Relaxed structures from a DFT study of B on Ga's site in Ga2O3 (C2/m)

They can include metastable forms and reference structures, such as a clean host or a free molecule. Learned potentials proposed many of the starting structures, and made any amorphous part.

A periodic cell (1 B, 63 Ga and 96 O atoms), relaxed in r2SCAN:
160
Lattice="0 -12.1589 0 10.8679 0 5.6456 -2.7772 -6.0795 11.2817" pbc="T T T"
O -0.25 -7.681 1.381
O -0.249 -4.491 1.38
O -0.196 -10.934 1.506
O -0.198 -1.237 1.505
Ga 0.685 -6.086 1.643
Ga 0.729 -9.264 1.668
Ga 0.727 -2.907 1.667
B 0.301 -12.165 2.012
O 3.567 -10.624 2.218
O 3.573 -7.602 2.207
O 3.573 -4.57 2.208
O 3.568 -1.546 2.219
O 0.964 -12.166 3.239
O 1.157 -9.148 3.442
O 1.157 -6.084 3.42
O 1.154 -3.022 3.442
Ga 4.059 -10.641 3.974
Ga 4.053 -7.606 3.976
Ga 4.054 -4.572 3.977
Ga 4.058 -1.535 3.975
O 5.04 -12.167 4.283
O 5.051 -9.121 4.283
O 5.057 -6.088 4.278
O 5.05 -3.054 4.285
Ga 0.785 -13.691 4.59
Ga 6.945 -12.165 4.594
Ga 0.787 -10.637 4.591
Ga 6.962 -9.131 4.607
Ga 0.815 -7.601 4.58
Ga 6.968 -6.086 4.615
Ga 0.815 -4.567 4.581
Ga 6.962 -3.041 4.607
O 2.68 -13.659 5.247
O 2.682 -10.667 5.247
O 8.832 -12.166 5.306
O 8.868 -9.165 5.314
O 2.703 -7.607 5.272
O 8.865 -6.088 5.303
O 2.703 -4.56 5.272
O 8.867 -3.01 5.312
O 0.635 -12.162 5.938
O 6.778 -10.645 6.003
O 0.64 -9.123 5.994
O 6.81 -7.613 6.017
O 0.648 -6.084 5.978
O 6.81 -4.557 6.017
O 0.64 -3.043 5.994
O 6.779 -1.524 6.004
Ga 2.534 -12.162 6.668
Ga 8.665 -10.68 6.689
Ga 2.528 -9.121 6.676
Ga 8.71 -7.619 6.697
Ga 2.535 -6.083 6.68
Ga 8.711 -4.549 6.696
Ga 2.528 -3.043 6.675
Ga 8.666 -1.488 6.691
O -1.681 -13.685 7.015
O 4.439 -12.161 7.012
O -1.683 -10.637 7.015
O 4.441 -9.125 7.005
O -1.694 -7.603 7.007
O 4.453 -6.081 7.004
O -1.695 -4.56 7.008
O 4.44 -3.037 7.006
Ga -0.686 -15.211 7.324
Ga 5.439 -13.678 7.307
Ga -0.689 -12.16 7.295
Ga 5.439 -10.643 7.307
Ga -0.686 -9.112 7.324
Ga 5.444 -7.605 7.3
Ga -0.691 -6.081 7.288
Ga 5.443 -4.557 7.3
O 2.165 -13.676 7.826
O 2.166 -10.649 7.827
O 8.377 -9.163 7.844
O 2.186 -7.604 7.834
O 8.366 -6.085 7.848
O 2.186 -4.562 7.834
O 8.381 -3.006 7.844
O 8.262 -12.163 7.867
O -0.193 -6.082 9.039
O -0.222 -15.219 9.095
O 5.919 -13.681 9.079
O -0.21 -12.163 9.066
O 5.917 -10.645 9.079
O -0.223 -9.106 9.094
O 5.932 -7.608 9.072
O 5.932 -4.558 9.072
Ga 2.637 -13.687 9.609
Ga 8.742 -12.164 9.639
Ga 2.637 -10.646 9.61
Ga 8.773 -9.124 9.638
Ga 2.649 -7.609 9.615
Ga 8.781 -6.086 9.635
Ga 2.649 -4.565 9.614
Ga 8.773 -3.048 9.639
O 3.65 -15.198 9.89
O 9.751 -13.677 9.927
O 3.637 -12.166 9.896
O 9.752 -10.652 9.926
O 3.65 -9.134 9.889
O 9.772 -7.609 9.916
O 3.656 -6.086 9.886
O 9.772 -4.563 9.917
Ga 5.55 -15.202 10.241
Ga -0.572 -13.692 10.239
Ga 5.541 -12.163 10.243
Ga -0.575 -10.634 10.237
Ga 5.549 -9.124 10.24
Ga 5.557 -6.084 10.232
Ga -0.566 -16.773 10.282
Ga -0.567 -7.552 10.28
O 1.347 -16.691 10.932
O 7.434 -15.204 10.933
O 1.313 -13.681 10.926
O 7.427 -12.163 10.942
O 1.311 -10.647 10.926
O 7.433 -9.123 10.933
O 1.347 -7.635 10.932
O 7.438 -6.084 10.935
O -0.742 -15.219 11.645
O 5.383 -13.683 11.639
O -0.748 -12.165 11.626
O 5.382 -10.644 11.639
O -0.745 -9.113 11.645
O 5.378 -7.6 11.637
O -0.708 -6.086 11.587
O 5.378 -4.568 11.637
Ga 1.155 -15.206 12.326
Ga 7.272 -13.685 12.333
Ga 1.143 -12.164 12.325
Ga 7.271 -10.642 12.332
Ga 1.151 -9.123 12.326
Ga 7.263 -7.598 12.34
Ga 1.064 -6.085 12.334
Ga 7.263 -4.568 12.34
O 3.065 -15.195 12.668
O 3.061 -12.164 12.67
O 3.062 -9.134 12.667
O 3.022 -6.084 12.663
Ga 4.032 -16.734 12.944
Ga 4.03 -7.594 12.943
Ga 4.062 -13.681 12.961
Ga 4.061 -10.645 12.961
O 6.91 -15.2 13.49
O 6.911 -12.164 13.486
O 6.909 -9.126 13.489
O 6.92 -6.084 13.511
O 4.527 -16.726 14.72
O 4.551 -13.687 14.737
O 4.55 -10.644 14.737
O 4.526 -7.605 14.72
Ga 7.405 -15.207 15.255
Ga 7.399 -12.168 15.252
Ga 7.404 -9.127 15.254
Ga 7.415 -6.088 15.29
O 8.39 -13.684 15.546
O 8.388 -10.649 15.543
O 8.377 -16.718 15.59
O 8.376 -7.616 15.59

A periodic cell (64 Ga and 96 O atoms), relaxed in r2SCAN:
160
Lattice="0 -12.1589 0 10.8679 0 5.6456 -2.7772 -6.0795 11.2817" pbc="T T T"
O -0.297 -10.636 1.375
O -0.297 -7.596 1.375
O -0.297 -4.556 1.375
O -0.297 -1.517 1.375
Ga 0.702 -12.155 1.662
Ga 0.702 -9.115 1.662
Ga 0.702 -6.076 1.662
Ga 0.702 -3.036 1.662
O 3.563 -10.639 2.207
O 3.563 -7.599 2.207
O 3.563 -4.56 2.207
O 3.563 -1.52 2.207
O 1.177 -12.159 3.435
O 1.177 -9.119 3.435
O 1.177 -6.08 3.435
O 1.177 -3.04 3.435
Ga 4.038 -10.643 3.981
Ga 4.038 -7.603 3.981
Ga 4.038 -4.563 3.981
Ga 4.038 -1.523 3.981
O 5.037 -12.162 4.268
O 5.037 -9.122 4.268
O 5.037 -6.082 4.268
O 5.037 -3.043 4.268
Ga 0.819 -13.679 4.595
Ga 6.947 -12.159 4.598
Ga 0.819 -10.639 4.595
Ga 6.947 -9.119 4.598
Ga 0.819 -7.6 4.595
Ga 6.947 -6.08 4.598
Ga 0.819 -4.56 4.595
Ga 6.947 -3.04 4.598
O 2.705 -13.679 5.29
O 8.833 -12.159 5.293
O 2.705 -10.639 5.29
O 8.833 -9.119 5.293
O 2.705 -7.6 5.29
O 8.833 -6.08 5.293
O 2.705 -4.56 5.29
O 8.833 -3.04 5.293
O 0.646 -12.159 5.994
O 6.774 -10.639 5.997
O 0.646 -9.119 5.994
O 6.774 -7.599 5.997
O 0.646 -6.079 5.994
O 6.774 -4.559 5.997
O 0.646 -3.04 5.994
O 6.774 -1.52 5.997
Ga 2.532 -12.159 6.689
Ga 8.661 -10.639 6.692
Ga 2.532 -9.119 6.689
Ga 8.661 -7.599 6.692
Ga 2.532 -6.079 6.689
Ga 8.661 -4.559 6.692
Ga 2.533 -3.04 6.689
Ga 8.661 -1.519 6.692
O -1.686 -13.676 7.016
O 4.442 -12.156 7.018
O -1.686 -10.636 7.016
O 4.442 -9.116 7.018
O -1.686 -7.596 7.016
O 4.442 -6.077 7.018
O -1.686 -4.556 7.016
O 4.442 -3.037 7.018
Ga -0.687 -15.195 7.303
Ga 5.441 -13.675 7.306
Ga -0.687 -12.155 7.303
Ga 5.441 -10.635 7.306
Ga -0.687 -9.115 7.303
Ga 5.441 -7.596 7.306
Ga -0.687 -6.076 7.303
Ga 5.441 -4.556 7.306
O 2.174 -13.679 7.848
O 2.174 -10.639 7.848
O 2.174 -7.599 7.848
O 2.174 -4.56 7.848
O 8.303 -12.159 7.851
O 8.303 -9.119 7.851
O 8.303 -6.079 7.851
O 8.303 -3.04 7.851
O -0.212 -15.199 9.076
O 5.917 -13.679 9.079
O -0.212 -12.159 9.076
O 5.917 -10.639 9.079
O -0.212 -9.119 9.076
O 5.917 -7.599 9.079
O -0.212 -6.08 9.076
O 5.917 -4.559 9.079
Ga 2.65 -13.682 9.621
Ga 8.778 -12.163 9.624
Ga 2.65 -10.643 9.621
Ga 8.778 -9.123 9.624
Ga 2.65 -7.603 9.621
Ga 8.778 -6.083 9.624
Ga 2.65 -4.563 9.621
Ga 8.778 -3.043 9.624
O 3.648 -15.202 9.909
O 9.777 -13.682 9.912
O 3.648 -12.162 9.909
O 9.777 -10.642 9.912
O 3.648 -9.122 9.909
O 9.777 -7.603 9.912
O 3.648 -6.082 9.909
O 9.777 -4.563 9.912
Ga -0.57 -16.719 10.235
Ga 5.558 -15.199 10.238
Ga -0.57 -13.679 10.235
Ga 5.558 -12.159 10.238
Ga -0.57 -10.639 10.235
Ga 5.558 -9.119 10.238
Ga -0.57 -7.6 10.235
Ga 5.558 -6.08 10.238
O 1.316 -16.719 10.931
O 7.445 -15.199 10.934
O 1.316 -13.679 10.931
O 7.445 -12.159 10.934
O 1.316 -10.639 10.931
O 7.444 -9.119 10.934
O 1.316 -7.6 10.931
O 7.444 -6.08 10.934
O -0.742 -15.199 11.634
O 5.386 -13.678 11.637
O -0.742 -12.159 11.634
O 5.386 -10.639 11.637
O -0.742 -9.119 11.634
O 5.386 -7.599 11.637
O -0.742 -6.079 11.634
O 5.386 -4.559 11.637
Ga 1.144 -15.199 12.33
Ga 7.272 -13.678 12.333
Ga 1.144 -12.159 12.33
Ga 7.272 -10.639 12.333
Ga 1.144 -9.119 12.33
Ga 7.272 -7.599 12.333
Ga 1.144 -6.079 12.33
Ga 7.272 -4.559 12.333
O 3.054 -15.196 12.659
O 3.054 -12.156 12.659
O 3.054 -9.116 12.659
O 3.054 -6.076 12.659
Ga 4.053 -16.715 12.947
Ga 4.052 -13.675 12.947
Ga 4.053 -10.636 12.947
Ga 4.053 -7.596 12.947
O 6.914 -15.199 13.492
O 6.914 -12.159 13.492
O 6.914 -9.119 13.492
O 6.914 -6.079 13.492
O 4.528 -16.718 14.72
O 4.528 -13.678 14.72
O 4.528 -10.639 14.72
O 4.528 -7.599 14.72
Ga 7.389 -15.202 15.265
Ga 7.389 -12.163 15.265
Ga 7.389 -9.123 15.265
Ga 7.389 -6.083 15.265
O 8.388 -16.722 15.553
O 8.388 -13.682 15.553
O 8.388 -10.642 15.552
O 8.388 -7.602 15.552

A periodic cell (1 B, 63 Ga and 96 O atoms, charge +2), relaxed in r2SCAN:
160
Lattice="0 -12.1589 0 10.8679 0 5.6456 -2.7772 -6.0795 11.2817" pbc="T T T"
B 0.802 -11.963 1.33
O -0.068 -10.844 1.304
O -0.248 -7.644 1.374
O -0.234 -4.492 1.376
Ga 0.703 -6.081 1.647
O 0.111 -1.171 1.648
Ga 0.743 -9.181 1.671
Ga 0.851 -3.031 1.714
O 3.526 -10.636 2.222
O 3.562 -7.597 2.213
O 3.556 -4.551 2.204
O 3.574 -1.525 2.199
O 0.917 -12.586 2.712
O 1.178 -6.087 3.425
O 1.147 -9.154 3.462
O 1.186 -3.074 3.489
Ga 4.049 -10.622 3.979
Ga 4.053 -7.596 3.985
Ga 4.034 -4.57 3.982
Ga 4.052 -1.527 3.968
O 5.026 -12.152 4.269
O 5.051 -9.116 4.282
O 5.053 -6.077 4.277
O 5.031 -3.049 4.273
Ga 6.927 -12.147 4.582
Ga 6.967 -9.12 4.604
Ga 0.822 -7.573 4.593
Ga 6.968 -6.083 4.604
Ga 0.813 -4.609 4.619
Ga 6.938 -3.053 4.59
Ga 0.774 -13.8 4.692
Ga 0.742 -10.491 4.772
O 2.657 -13.637 5.224
O 2.651 -10.664 5.233
O 8.851 -12.197 5.32
O 8.879 -9.157 5.298
O 2.703 -7.611 5.291
O 8.867 -6.073 5.294
O 2.701 -4.568 5.301
O 8.851 -2.991 5.324
O 0.62 -12.155 5.873
O 6.805 -10.653 5.999
O 6.817 -7.612 6.01
O 0.648 -6.088 6.012
O 6.808 -4.545 6.011
O 0.639 -3.071 6.035
O 6.705 -1.518 5.992
O 0.639 -9.067 6.053
Ga 2.541 -12.152 6.655
Ga 8.721 -10.678 6.662
Ga 2.56 -9.09 6.72
Ga 8.712 -7.614 6.681
Ga 2.546 -6.083 6.705
Ga 8.711 -4.554 6.686
Ga 2.524 -3.071 6.715
Ga 8.493 -1.504 6.675
O -1.673 -13.678 6.987
O 4.43 -12.137 6.996
O -1.663 -10.634 6.973
O 4.458 -9.12 7.008
O 4.456 -6.084 7.016
O -1.69 -4.563 7.021
O 4.42 -3.052 7.006
O -1.699 -7.581 7.062
Ga -0.714 -15.204 7.335
Ga 5.373 -13.675 7.316
Ga -0.69 -12.16 7.285
Ga 5.463 -10.638 7.299
Ga -0.721 -9.102 7.343
Ga 5.463 -7.598 7.302
Ga -0.684 -6.07 7.328
Ga 5.448 -4.56 7.299
O 2.167 -13.667 7.812
O 8.352 -12.171 7.842
O 2.158 -10.64 7.814
O 8.432 -9.175 7.826
O 8.373 -6.082 7.84
O 8.418 -2.998 7.838
O 2.175 -7.588 7.868
O 2.16 -4.578 7.87
O -0.191 -12.156 9.05
O -0.192 -15.19 9.086
O 5.921 -13.679 9.064
O 5.931 -10.636 9.072
O -0.213 -9.117 9.094
O 5.946 -7.604 9.074
O -0.253 -6.079 9.121
O 5.935 -4.55 9.069
Ga 2.638 -13.674 9.602
Ga 8.799 -12.184 9.623
Ga 2.649 -10.639 9.597
Ga 8.787 -9.134 9.624
Ga 2.648 -7.585 9.645
Ga 8.785 -6.097 9.63
Ga 2.643 -4.565 9.645
Ga 8.784 -3.061 9.64
O 3.637 -15.194 9.895
O 9.802 -13.702 9.895
O 3.649 -12.157 9.877
O 9.815 -10.665 9.86
O 3.64 -9.115 9.897
O 9.781 -7.616 9.935
O 3.658 -6.075 9.921
O 9.781 -4.575 9.92
Ga -0.584 -16.689 10.245
Ga 5.549 -15.196 10.234
Ga -0.563 -13.666 10.236
Ga 5.557 -12.157 10.23
Ga -0.56 -10.65 10.233
Ga 5.556 -9.118 10.233
Ga -0.576 -7.611 10.237
Ga 5.568 -6.077 10.229
O 7.443 -15.195 10.922
O 1.322 -13.67 10.927
O 7.458 -12.16 10.914
O 1.325 -10.628 10.921
O 7.457 -9.125 10.928
O 1.285 -7.549 10.943
O 7.448 -6.08 10.934
O 1.295 -16.745 10.952
O -0.727 -15.185 11.632
O 5.385 -13.673 11.625
O -0.733 -12.147 11.622
O 5.396 -10.637 11.628
O -0.71 -9.096 11.63
O 5.393 -7.603 11.633
O 5.391 -4.557 11.631
O -0.88 -5.98 11.725
Ga 1.151 -15.192 12.332
Ga 7.271 -13.673 12.313
Ga 1.157 -12.156 12.331
Ga 7.278 -10.634 12.321
Ga 1.186 -9.117 12.321
Ga 7.27 -7.593 12.328
Ga 7.269 -4.563 12.33
Ga 1.143 -6.068 12.363
O 3.055 -15.198 12.668
O 3.064 -12.152 12.665
O 3.077 -9.113 12.66
O 3.058 -6.072 12.68
Ga 4.066 -16.713 12.947
Ga 4.06 -13.676 12.949
Ga 4.072 -10.638 12.948
Ga 4.069 -7.587 12.952
O 6.913 -15.189 13.47
O 6.928 -12.153 13.472
O 6.938 -9.114 13.497
O 6.907 -6.086 13.501
O 4.547 -16.717 14.724
O 4.549 -13.681 14.726
O 4.554 -10.638 14.726
O 4.526 -7.6 14.736
Ga 7.4 -15.188 15.235
Ga 7.405 -12.156 15.243
Ga 7.394 -9.119 15.273
Ga 7.402 -6.083 15.264
O 8.385 -16.71 15.522
O 8.402 -13.673 15.53
O 8.399 -10.635 15.54
O 8.362 -7.602 15.71

A periodic cell (1 B, 63 Ga and 96 O atoms, charge +1, atomic moments summing to 0.8 μB), relaxed in r2SCAN:
160
Lattice="0 -12.1589 0 10.8679 0 5.6456 -2.7772 -6.0795 11.2817" pbc="T T T"
B 0.574 -12.154 1.157
O -0.122 -10.937 1.364
O -0.241 -7.667 1.372
O -0.241 -4.48 1.375
O -0.123 -1.212 1.364
Ga 0.725 -9.245 1.673
Ga 0.684 -6.073 1.655
Ga 0.724 -2.901 1.674
O 3.539 -10.637 2.228
O 3.551 -7.598 2.22
O 3.549 -4.555 2.22
O 3.538 -1.515 2.23
O 1.158 -12.157 3.412
O 1.145 -9.143 3.446
O 1.159 -6.077 3.433
O 1.143 -3.009 3.446
Ga 4.055 -10.631 3.992
Ga 4.045 -7.594 3.991
Ga 4.046 -4.565 3.992
Ga 4.056 -1.527 3.995
O 5.043 -12.158 4.269
O 5.046 -9.112 4.278
O 5.054 -6.079 4.284
O 5.047 -3.046 4.278
Ga 6.941 -12.156 4.591
Ga 6.958 -9.121 4.61
Ga 0.815 -7.594 4.586
Ga 6.97 -6.078 4.612
Ga 0.815 -4.559 4.585
Ga 6.958 -3.034 4.611
Ga 0.798 -13.699 4.654
Ga 0.801 -10.612 4.652
O 2.692 -13.649 5.272
O 8.842 -12.156 5.282
O 2.693 -10.662 5.27
O 8.872 -9.155 5.306
O 2.695 -7.603 5.29
O 8.864 -6.075 5.301
O 2.695 -4.55 5.289
O 8.871 -2.998 5.308
O 0.639 -12.155 6.005
O 6.783 -10.634 6
O 0.644 -9.114 6.008
O 6.811 -7.607 6.018
O 0.644 -6.075 6.004
O 6.813 -4.546 6.019
O 0.644 -3.036 6.008
O 6.783 -1.518 6
Ga 2.535 -12.156 6.695
Ga 8.682 -10.675 6.672
Ga 2.528 -9.103 6.707
Ga 8.716 -7.611 6.692
Ga 2.525 -6.075 6.697
Ga 8.716 -4.542 6.694
Ga 2.529 -3.048 6.707
Ga 8.682 -1.478 6.672
O -1.69 -13.67 7
O 4.444 -12.153 7.011
O -1.69 -10.627 6.999
O 4.438 -9.111 7.009
O -1.689 -7.585 7.034
O 4.441 -6.072 7.012
O -1.689 -4.554 7.033
O 4.439 -3.035 7.01
Ga -0.699 -15.189 7.314
Ga 5.438 -13.672 7.301
Ga -0.702 -12.148 7.311
Ga 5.437 -10.631 7.301
Ga -0.699 -9.108 7.313
Ga 5.442 -7.592 7.297
Ga -0.682 -6.069 7.324
Ga 5.443 -4.553 7.298
O 2.175 -13.678 7.844
O 8.285 -12.156 7.838
O 2.175 -10.632 7.844
O 8.436 -9.168 7.835
O 8.383 -6.077 7.841
O 8.435 -2.985 7.837
O 2.154 -7.588 7.863
O 2.154 -4.562 7.862
O -0.208 -15.187 9.082
O 5.903 -13.676 9.076
O -0.208 -12.155 9.079
O 5.904 -10.626 9.076
O -0.209 -9.122 9.082
O 5.926 -7.594 9.069
O -0.256 -6.077 9.125
O 5.926 -4.55 9.07
Ga 2.636 -13.679 9.625
Ga 8.759 -12.159 9.609
Ga 2.636 -10.63 9.625
Ga 8.797 -9.131 9.634
Ga 2.611 -7.583 9.646
Ga 8.791 -6.079 9.63
Ga 2.613 -4.565 9.645
Ga 8.797 -3.026 9.636
O 3.621 -15.208 9.916
O 9.79 -13.651 9.891
O 3.63 -12.154 9.909
O 9.791 -10.664 9.89
O 3.621 -9.1 9.917
O 9.775 -7.604 9.933
O 3.633 -6.074 9.916
O 9.774 -4.553 9.934
Ga -0.602 -16.692 10.237
Ga 5.541 -15.194 10.233
Ga -0.58 -13.668 10.244
Ga 5.54 -12.15 10.234
Ga -0.579 -10.643 10.244
Ga 5.541 -9.108 10.233
Ga -0.605 -7.621 10.24
Ga 5.549 -6.072 10.226
O 7.445 -15.186 10.918
O 1.304 -13.686 10.942
O 7.433 -12.151 10.918
O 1.304 -10.624 10.941
O 7.446 -9.118 10.917
O 7.443 -6.073 10.919
O 1.259 -16.766 10.959
O 1.259 -7.545 10.961
O -0.75 -15.219 11.634
O 5.375 -13.676 11.632
O -0.748 -12.155 11.634
O 5.375 -10.629 11.632
O -0.75 -9.091 11.635
O 5.381 -7.594 11.625
O 5.381 -4.552 11.625
O -0.978 -6.075 11.745
Ga 1.135 -15.195 12.345
Ga 7.266 -13.668 12.316
Ga 1.139 -12.156 12.342
Ga 7.266 -10.631 12.317
Ga 1.135 -9.116 12.347
Ga 7.274 -7.591 12.309
Ga 7.274 -4.55 12.308
Ga 1.119 -6.076 12.38
O 3.044 -15.196 12.67
O 3.05 -12.152 12.679
O 3.044 -9.107 12.672
O 3.045 -6.072 12.679
Ga 4.055 -16.713 12.946
Ga 4.055 -7.588 12.947
Ga 4.051 -13.674 12.957
Ga 4.051 -10.627 12.957
O 6.904 -15.193 13.468
O 6.911 -12.151 13.476
O 6.905 -9.11 13.469
O 6.894 -6.072 13.462
O 4.537 -16.714 14.723
O 4.548 -13.681 14.733
O 4.548 -10.631 14.733
O 4.537 -7.598 14.724
Ga 7.382 -15.19 15.234
Ga 7.395 -12.158 15.245
Ga 7.381 -9.127 15.236
Ga 7.379 -6.078 15.22
O 8.365 -16.713 15.546
O 8.389 -13.678 15.529
O 8.388 -10.637 15.531
O 8.364 -7.601 15.546

A periodic cell (1 B, 31 Ga and 48 O atoms), relaxed in r2SCAN:
80
Lattice="7.5168 1.5199 -5.6385 -6.1282 7.5993 -0.0024 4.7396 7.5993 5.6432" pbc="T T T"
O 3.419 6.081 -5.279
Ga 5.353 2.996 -4.606
Ga 5.318 6.061 -4.592
O 7.345 2.76 -4.226
O 1.212 7.883 -4.232
Ga 8.202 4.417 -3.985
Ga 2.062 6.222 -4.003
B 2.012 9.122 -3.963
O 5.034 4.511 -3.452
O 4.89 1.529 -3.431
O 4.989 7.556 -3.412
O 2.437 9.121 -2.51
O 2.513 3.063 -2.199
O 2.537 6.095 -2.235
O 8.657 7.587 -2.212
O 2.539 12.158 -2.217
Ga 5.42 4.553 -1.658
Ga -0.753 9.121 -1.662
Ga 5.451 10.646 -1.659
Ga -0.759 6.111 -1.644
Ga 5.452 7.592 -1.647
O 0.249 4.593 -1.381
O 0.263 7.615 -1.376
O 6.424 9.121 -1.352
O 0.268 10.625 -1.371
O 6.425 12.174 -1.375
O 6.416 6.065 -1.341
Ga 2.185 7.64 -1.159
Ga 2.192 10.61 -1.152
Ga 2.163 4.586 -1.051
Ga 8.329 9.124 -1.057
Ga 2.14 1.543 -0.996
Ga 8.325 6.082 -1.028
O 4.069 4.571 -0.369
O 4.058 7.633 -0.405
O 10.207 9.125 -0.369
O 4.067 10.631 -0.405
O 4.105 13.718 -0.351
O -2.097 6.113 -0.33
O -2.1 9.091 -0.341
O 2.012 6.085 0.334
O 2.018 9.128 0.25
O 8.165 10.657 0.342
O 2.014 3.038 0.353
O 8.158 7.61 0.374
O 2.037 12.18 0.353
O -4.299 7.595 0.609
Ga 3.894 6.101 1.024
Ga 3.914 9.138 1.006
Ga -2.213 10.645 1.035
Ga 3.914 12.191 1.026
Ga 3.961 15.255 1.046
Ga -2.312 7.596 1.108
O -0.287 4.468 1.358
O 5.815 6.113 1.386
O -0.337 7.575 1.37
O 5.827 9.166 1.381
O -0.297 10.649 1.353
O 5.83 12.248 1.352
Ga 0.666 6.036 1.641
Ga 0.681 9.098 1.603
Ga 6.826 7.637 1.696
Ga 6.828 10.709 1.655
Ga 0.694 12.181 1.661
O 3.558 4.572 2.185
O 3.559 7.629 2.184
O -2.549 9.15 2.22
O 3.558 10.661 2.168
O 3.621 13.738 2.194
O 1.158 9.12 3.393
O 1.169 12.184 3.443
O 1.092 15.211 3.51
Ga 4.018 10.666 3.943
Ga 4.035 7.613 3.964
Ga -2.104 12.158 3.95
O 4.992 9.147 4.287
O -1.131 13.679 4.282
Ga 0.82 10.637 4.578
Ga 0.751 13.684 4.661
O 2.712 10.62 5.283

A periodic cell (32 Ga and 48 O atoms), relaxed in HSE06:
80
Lattice="7.5168 1.5199 -5.6385 -6.1282 7.5993 -0.0024 4.7396 7.5993 5.6432" pbc="T T T"
O 3.425 6.08 -5.282
Ga 5.316 3.04 -4.594
Ga 5.316 6.08 -4.593
O 7.228 3.041 -4.261
O 1.099 7.6 -4.264
Ga 8.219 4.561 -3.974
Ga 2.09 6.081 -3.977
Ga 2.091 9.12 -3.977
O 4.967 1.52 -3.435
O 4.967 4.56 -3.434
O 4.968 7.599 -3.434
O 2.55 3.039 -2.205
O 2.549 6.08 -2.204
O 8.678 7.599 -2.202
O 2.55 9.119 -2.204
O 2.55 12.159 -2.203
Ga 5.426 4.559 -1.662
Ga -0.702 6.078 -1.664
Ga 5.427 7.598 -1.661
Ga -0.702 9.118 -1.664
Ga 5.426 10.638 -1.661
O 0.289 4.559 -1.377
O 6.418 6.078 -1.374
O 0.289 7.599 -1.377
O 6.417 9.118 -1.374
O 0.289 10.638 -1.377
O 6.417 12.158 -1.375
Ga 2.201 1.52 -1.045
Ga 2.201 4.559 -1.045
Ga 8.329 6.08 -1.042
Ga 2.201 7.599 -1.045
Ga 8.329 9.119 -1.043
Ga 2.201 10.638 -1.045
O 4.091 4.56 -0.358
O -2.037 6.079 -0.358
O 4.092 7.599 -0.357
O -2.037 9.119 -0.36
O 10.219 9.119 -0.355
O 4.092 10.639 -0.356
O 4.092 13.679 -0.357
O 2.037 3.04 0.36
O 2.037 6.079 0.359
O -4.091 7.599 0.358
O 8.165 7.599 0.362
O 2.036 9.119 0.359
O 8.165 10.639 0.361
O 2.037 12.159 0.36
Ga 3.928 6.08 1.047
Ga -2.201 7.6 1.045
Ga 3.928 9.12 1.048
Ga -2.201 10.639 1.045
Ga 3.927 12.159 1.048
Ga 3.927 15.198 1.047
O -0.289 4.56 1.377
O 5.839 6.08 1.38
O -0.289 7.6 1.377
O 5.839 9.12 1.38
O -0.29 10.64 1.377
O 5.839 12.16 1.379
Ga 0.702 6.081 1.664
Ga 6.831 7.6 1.667
Ga 0.702 9.12 1.663
Ga 6.83 10.64 1.666
Ga 0.702 12.16 1.664
O 3.578 4.56 2.206
O 3.579 7.599 2.206
O -2.55 9.119 2.204
O 3.579 10.639 2.207
O 3.578 13.679 2.207
O 1.16 9.119 3.437
O 1.161 12.159 3.437
O 1.162 15.199 3.437
Ga 4.037 7.598 3.979
Ga 4.038 10.638 3.98
Ga -2.091 12.158 3.976
O 5.029 9.118 4.267
O -1.1 13.678 4.264
Ga 0.812 10.639 4.596
Ga 0.812 13.678 4.596
O 2.703 10.639 5.284

A periodic cell (1 B, 31 Ga and 48 O atoms, charge +2), relaxed in HSE06:
80
Lattice="7.5168 1.5199 -5.6385 -6.1282 7.5993 -0.0024 4.7396 7.5993 5.6432" pbc="T T T"
O 3.471 6.089 -5.275
Ga 5.362 3.003 -4.622
Ga 5.372 6.053 -4.604
O 7.457 2.833 -4.348
B 2.197 9.316 -4.325
Ga 8.265 4.476 -3.956
O 1.516 7.96 -3.994
Ga 2.243 6.116 -3.921
O 5.065 4.504 -3.459
O 5.014 7.573 -3.454
O 5.006 1.524 -3.432
O 2.302 8.686 -2.959
O 2.55 3.042 -2.22
O 8.664 7.611 -2.177
O 2.515 12.142 -2.161
O 2.572 6.052 -2.147
Ga 5.419 4.551 -1.659
Ga 5.426 7.6 -1.67
Ga 5.424 10.656 -1.668
Ga -0.696 6.097 -1.627
Ga -0.679 9.112 -1.65
Ga 5.424 13.678 -1.626
O 0.281 4.569 -1.374
O 0.327 7.601 -1.367
O 6.398 9.131 -1.382
O 0.324 10.633 -1.402
O 6.42 12.161 -1.357
O 6.393 6.076 -1.346
Ga 2.187 1.538 -1.058
Ga 8.29 9.152 -1.062
Ga 2.193 4.513 -1.027
Ga 8.293 6.117 -1.044
Ga 2.162 7.479 -0.93
Ga 2.119 10.818 -0.832
O -2.065 6.119 -0.358
O 4.037 7.663 -0.415
O -2.043 9.087 -0.367
O 4.038 10.647 -0.406
O 4.097 4.552 -0.344
O 10.217 9.091 -0.329
O 4.08 13.73 -0.313
O 2.011 9.143 0.249
O 2.054 3.038 0.354
O 2.034 6.05 0.405
O 8.071 7.62 0.372
O -4.224 7.698 0.433
O 8.176 10.643 0.35
O 2.025 12.246 0.436
Ga 3.935 9.144 1.018
Ga -2.195 10.628 1.046
Ga 3.72 15.243 1.038
Ga 3.905 6.052 1.083
Ga -2.201 7.597 1.064
Ga 3.977 12.232 1.081
O -0.276 10.635 1.344
O -0.25 4.484 1.38
O 5.79 6.093 1.414
O -0.275 7.579 1.359
O 5.821 9.176 1.353
O 5.89 12.264 1.375
Ga 0.692 9.106 1.646
Ga 6.83 10.687 1.647
Ga 0.673 6.039 1.695
Ga 6.739 7.632 1.693
Ga 0.647 12.177 1.709
O 3.584 4.54 2.238
O 3.58 7.617 2.187
O -2.563 9.11 2.201
O 3.59 10.684 2.161
O 3.675 13.765 2.217
O 1.178 9.123 3.415
O 1.158 12.158 3.458
O 1.11 15.192 3.46
Ga 4.041 10.647 3.948
Ga 4.035 7.601 3.975
O 5.02 9.126 4.221
O -1.13 13.68 4.401
Ga 0.822 10.624 4.601
Ga 0.801 13.663 4.593
O 2.733 10.607 5.284
